Relaxed structures: Pb3SnSe2Te2

In Pb3SnSe2Te2, one Sn atom in 4 was replaced by Ag or Sb. All runs used one cell of 32 atoms, in which the atoms and the lattice relaxed.

Ag substituting for Sn in Pb3SnSe2Te2 (P4mm), 1 in 4, relaxed in r2SCAN+rVV10:
{"group": "I4mm", "cell": {"a": 8.795, "c": 25.655}, "sites": [["Ag", "2a", 0, 0, 0.1712], ["Pb", "2a", 0, 0, 0.4287], ["Pb", "2a", 0, 0, 0.9315], ["Pb", "4b", 0, 0.5, 0.4269], ["Pb", "8c", 0.2465, 0.2465, 0.0641], ["Pb", "8c", 0.2498, 0.2498, 0.8126], ["Se", "2a", 0, 0, 0.0623], ["Se", "2a", 0, 0, 0.3169], ["Se", "2a", 0, 0, 0.5735], ["Se", "2a", 0, 0, 0.8151], ["Se", "4b", 0, 0.5, 0.0717], ["Se", "4b", 0, 0.5, 0.3141], ["Sn", "2a", 0, 0, 0.6804], ["Sn", "4b", 0, 0.5, 0.1796], ["Te", "8c", 0.2422, 0.2422, 0.1902], ["Te", "8c", 0.2497, 0.2497, 0.4421]]}

Ag substituting for Sn in Pb3SnSe2Te2 (P4mm), 1 in 4, relaxed in rVV10:
{"group": "I4mm", "cell": {"a": 8.946, "c": 26.079}, "sites": [["Ag", "2a", 0, 0, 0.1719], ["Pb", "2a", 0, 0, 0.429], ["Pb", "2a", 0, 0, 0.932], ["Pb", "4b", 0, 0.5, 0.4272], ["Pb", "8c", 0.2472, 0.2472, 0.0637], ["Pb", "8c", 0.2499, 0.2499, 0.8123], ["Se", "2a", 0, 0, 0.0626], ["Se", "2a", 0, 0, 0.3167], ["Se", "2a", 0, 0, 0.5728], ["Se", "2a", 0, 0, 0.8149], ["Se", "4b", 0, 0.5, 0.0709], ["Se", "4b", 0, 0.5, 0.3138], ["Sn", "2a", 0, 0, 0.681], ["Sn", "4b", 0, 0.5, 0.1798], ["Te", "8c", 0.241, 0.241, 0.1905], ["Te", "8c", 0.2497, 0.2497, 0.4424]]}

Sb substituting for Sn in Pb3SnSe2Te2 (P4mm), 1 in 4, relaxed in r2SCAN+rVV10:
{"group": "I4mm", "cell": {"a": 8.876, "c": 25.536}, "sites": [["Pb", "2a", 0, 0, 0.4291], ["Pb", "2a", 0, 0, 0.9285], ["Pb", "4b", 0, 0.5, 0.4285], ["Pb", "8c", 0.2482, 0.2482, 0.0632], ["Pb", "8c", 0.25, 0.25, 0.3127], ["Sb", "2a", 0, 0, 0.6813], ["Se", "2a", 0, 0, 0.0694], ["Se", "2a", 0, 0, 0.3154], ["Se", "2a", 0, 0, 0.5736], ["Se", "2a", 0, 0, 0.8133], ["Se", "4b", 0, 0.5, 0.0697], ["Se", "4b", 0, 0.5, 0.3151], ["Sn", "2a", 0, 0, 0.1807], ["Sn", "4b", 0, 0.5, 0.1791], ["Te", "8c", 0.2493, 0.2493, 0.6893], ["Te", "8c", 0.2499, 0.2499, 0.9408]]}

Sb substituting for Sn in Pb3SnSe2Te2 (P4mm), 1 in 4, relaxed in rVV10:
{"group": "I4mm", "cell": {"a": 9.029, "c": 25.945}, "sites": [["Pb", "2a", 0, 0, 0.4291], ["Pb", "2a", 0, 0, 0.9287], ["Pb", "4b", 0, 0.5, 0.4291], ["Pb", "8c", 0.2482, 0.2482, 0.5629], ["Pb", "8c", 0.2499, 0.2499, 0.3126], ["Sb", "2a", 0, 0, 0.1814], ["Se", "2a", 0, 0, 0.073], ["Se", "2a", 0, 0, 0.3131], ["Se", "2a", 0, 0, 0.5685], ["Se", "2a", 0, 0, 0.8145], ["Se", "4b", 0, 0.5, 0.0689], ["Se", "4b", 0, 0.5, 0.3148], ["Sn", "2a", 0, 0, 0.6811], ["Sn", "4b", 0, 0.5, 0.1796], ["Te", "8c", 0.2486, 0.2486, 0.1898], ["Te", "8c", 0.25, 0.25, 0.9411]]}
